Relaxed structures: GeSi5N8

Biaxial strain was applied to GeSi5N8 in the (010) plane. Positive strain is tensile. Indices refer to the conventional cell of the ordered crystal (Pm). On the hexagonal axes of the simpler crystal in which Si and Ge aren't told apart, (010) is of the type {0001}. The atoms and the rest of the lattice relaxed, so that the only stress is the imposed one.

GeSi5N8 (Pm), -0.5% biaxial strain in the (010) plane, relaxed in PBEsol (VASP):
{"group": "Pm", "cell": {"a": 7.64, "b": 2.945, "c": 7.663, "beta": 119.78}, "sites": [["Ge", "1a", 0.2324, 0, 0.8285], ["N", "1a", 0.3345, 0, 0.3056], ["N", "1a", 0.3369, 0, 0.6609], ["N", "1a", 0.699, 0, 0.0288], ["N", "1a", 0.9596, 0, 0.659], ["N", "1b", 0.0295, 0.5, 0.3272], ["N", "1b", 0.3015, 0.5, 0.9831], ["N", "1b", 0.6664, 0.5, 0.3318], ["N", "1b", 0.6722, 0.5, 0.7015], ["Si", "1a", 0.1729, 0, 0.4042], ["Si", "1a", 0.5965, 0, 0.7675], ["Si", "1b", 0.4096, 0.5, 0.24], ["Si", "1b", 0.767, 0.5, 0.1724], ["Si", "1b", 0.822, 0.5, 0.5895]]}

GeSi5N8 (Pm), +0.5% biaxial strain in the (010) plane, relaxed in PBEsol (VASP):
{"group": "Pm", "cell": {"a": 7.717, "b": 2.933, "c": 7.74, "beta": 119.78}, "sites": [["Ge", "1a", 0.2314, 0, 0.8268], ["N", "1a", 0.3343, 0, 0.3052], ["N", "1a", 0.337, 0, 0.6607], ["N", "1a", 0.6991, 0, 0.0291], ["N", "1a", 0.9593, 0, 0.6595], ["N", "1b", 0.0297, 0.5, 0.3278], ["N", "1b", 0.3026, 0.5, 0.9828], ["N", "1b", 0.6664, 0.5, 0.332], ["N", "1b", 0.6716, 0.5, 0.7012], ["Si", "1a", 0.1745, 0, 0.4046], ["Si", "1a", 0.5959, 0, 0.7684], ["Si", "1b", 0.4099, 0.5, 0.2386], ["Si", "1b", 0.7679, 0.5, 0.1739], ["Si", "1b", 0.8204, 0.5, 0.5892]]}

GeSi5N8 (Pm), +1% biaxial strain in the (010) plane, relaxed in PBEsol (VASP):
{"group": "Pm", "cell": {"a": 7.755, "b": 2.927, "c": 7.778, "beta": 119.78}, "sites": [["Ge", "1a", 0.2309, 0, 0.826], ["N", "1a", 0.3343, 0, 0.305], ["N", "1a", 0.337, 0, 0.6607], ["N", "1a", 0.6992, 0, 0.0292], ["N", "1a", 0.9591, 0, 0.6597], ["N", "1b", 0.0298, 0.5, 0.3281], ["N", "1b", 0.303, 0.5, 0.9827], ["N", "1b", 0.6664, 0.5, 0.3321], ["N", "1b", 0.6713, 0.5, 0.7011], ["Si", "1a", 0.1752, 0, 0.4048], ["Si", "1a", 0.5957, 0, 0.7688], ["Si", "1b", 0.4101, 0.5, 0.238], ["Si", "1b", 0.7683, 0.5, 0.1746], ["Si", "1b", 0.8197, 0.5, 0.589]]}

GeSi5N8 (Pm), +1% biaxial strain in the (010) plane, other dimensions held, relaxed in PBEsol (VASP):
{"group": "Pm", "cell": {"a": 7.755, "b": 2.939, "c": 7.778, "beta": 119.78}, "sites": [["Ge", "1a", 0.2307, 0, 0.826], ["N", "1a", 0.3343, 0, 0.3046], ["N", "1a", 0.337, 0, 0.6607], ["N", "1a", 0.6996, 0, 0.0296], ["N", "1a", 0.9586, 0, 0.6597], ["N", "1b", 0.0302, 0.5, 0.3282], ["N", "1b", 0.3026, 0.5, 0.9822], ["N", "1b", 0.6664, 0.5, 0.3321], ["N", "1b", 0.6713, 0.5, 0.7015], ["Si", "1a", 0.1753, 0, 0.4047], ["Si", "1a", 0.5958, 0, 0.769], ["Si", "1b", 0.4099, 0.5, 0.2378], ["Si", "1b", 0.7686, 0.5, 0.1747], ["Si", "1b", 0.8196, 0.5, 0.5892]]}
